Relaxed structures: Hf2Nb2TiC5

The amount of Zr in Hf2Nb2TiC5 was varied, by putting it in place of one Hf atom in cells of 30 and 20 atoms. In each cell the atoms and the lattice relaxed.

Hf2Nb2TiC5 (R-3m), relaxed in PBEsol (VASP):
{"group": "R-3m", "cell": {"a": 3.172, "c": 38.787}, "sites": [["C", "3b", 0, 0, 0.5], ["C", "6c", 0, 0, 0.101], ["C", "6c", 0, 0, 0.3019], ["Hf", "6c", 0, 0, 0.399], ["Nb", "6c", 0, 0, 0.1992], ["Ti", "3a", 0, 0, 0]]}

Zr substituting for Hf in Hf2Nb2TiC5 (R-3m), 16.7% Zr, relaxed in r2SCAN (VASP):
30
Lattice="-0.0007 5.5392 0.0004 -4.7981 2.7702 0.0007 -1.6008 0.9242 13.0337" pbc="T T T"
C -1.588 0.917 1.229
C -3.199 3.706 1.229
C -4.81 6.457 1.229
Zr -3.199 1.847 2.57
Hf -4.798 4.616 2.568
Hf -1.6 4.616 2.568
C -4.81 2.777 3.961
C -1.588 2.777 3.96
C -3.2 5.526 3.961
Nb -1.598 0.923 5.249
Nb -3.199 3.694 5.249
Nb -4.8 6.462 5.25
C -3.199 1.847 6.523
C -4.799 4.617 6.522
C -1.601 4.617 6.522
Nb -4.8 2.771 7.794
Nb -1.601 2.771 7.793
Nb -3.201 5.54 7.794
C -1.601 0.924 9.086
C -3.2 3.693 9.086
C -4.799 6.464 9.086
Hf -3.2 1.848 10.464
Hf -4.8 4.618 10.465
Hf -1.602 4.617 10.464
C -4.799 2.771 11.789
C -1.601 2.771 11.788
C -3.2 5.54 11.789
Ti -1.601 0.924 13.028
Ti -3.2 3.694 13.028
Ti -4.8 6.464 13.028

Zr substituting for Hf in Hf2Nb2TiC5 (R-3m), 16.7% Zr, relaxed in PBEsol (VASP):
30
Lattice="-0.0003 5.4983 0.0003 -4.762 2.7494 0.0006 -1.5885 0.9171 12.9437" pbc="T T T"
C -1.578 0.911 1.212
C -3.175 3.677 1.213
C -4.772 6.409 1.213
Zr -3.175 1.833 2.55
Hf -4.762 4.582 2.549
Hf -1.587 4.582 2.548
C -4.772 2.755 3.935
C -1.578 2.755 3.935
C -3.175 5.487 3.935
Nb -1.587 0.917 5.21
Nb -3.175 3.665 5.21
Nb -4.762 6.415 5.21
C -3.175 1.833 6.477
C -4.763 4.582 6.476
C -1.588 4.582 6.476
Nb -1.588 2.75 7.742
Nb -4.763 2.75 7.742
Nb -3.176 5.499 7.742
C -1.588 0.917 9.02
C -3.176 3.666 9.02
C -4.763 6.416 9.02
Hf -3.176 1.833 10.394
Hf -4.763 4.583 10.394
Hf -1.589 4.582 10.394
C -4.763 2.75 11.717
C -1.588 2.75 11.717
C -3.176 5.499 11.717
Ti -1.588 0.917 12.938
Ti -3.176 3.666 12.938
Ti -4.763 6.416 12.939

Zr substituting for Hf in Hf2Nb2TiC5 (R-3m), 25% Zr, relaxed in r2SCAN (VASP):
20
Lattice="-1.6003 2.7718 0 1.6003 2.7718 0 1.6003 0.9239 -26.075" pbc="T T T"
Ti 1.6 0.924 -26.068
C 1.6 4.62 -24.831
Hf 1.6 2.772 -23.503
C 0 3.696 -22.13
Nb 1.6 4.62 -20.834
C 1.6 2.772 -19.566
Nb 0 3.696 -18.3
C 1.6 4.62 -17.004
Hf 1.6 2.772 -15.628
C 0 3.696 -14.304
Ti 1.6 4.62 -13.063
C 1.6 2.772 -11.837
Zr 0 3.696 -10.466
C 0 1.848 -9.048
Nb 1.6 2.772 -7.766
C 0 3.696 -6.494
Nb 0 1.848 -5.226
C 1.6 2.772 -3.931
Hf 0 3.696 -2.558
C 0 1.848 -1.23

Zr substituting for Hf in Hf2Nb2TiC5 (R-3m), 25% Zr, relaxed in PBEsol (VASP):
20
Lattice="-1.588 2.7506 0 1.588 2.7506 0 1.588 0.9169 -25.8977" pbc="T T T"
Ti 1.588 0.917 -25.891
C 1.588 4.584 -24.671
Hf 1.588 2.751 -23.345
C 0 3.667 -21.976
Nb 1.588 4.584 -20.695
C 1.588 2.751 -19.432
Nb 0 3.667 -18.171
C 1.588 4.584 -16.889
Hf 1.588 2.751 -15.518
C 0 3.667 -14.195
Ti 1.588 4.584 -12.972
C 1.588 2.751 -11.762
Zr 0 3.667 -10.397
C 0 1.834 -8.989
Nb 1.588 2.751 -7.719
C 0 3.667 -6.453
Nb 0 1.834 -5.19
C 1.588 2.751 -3.909
Hf 0 3.667 -2.54
C 0 1.834 -1.214
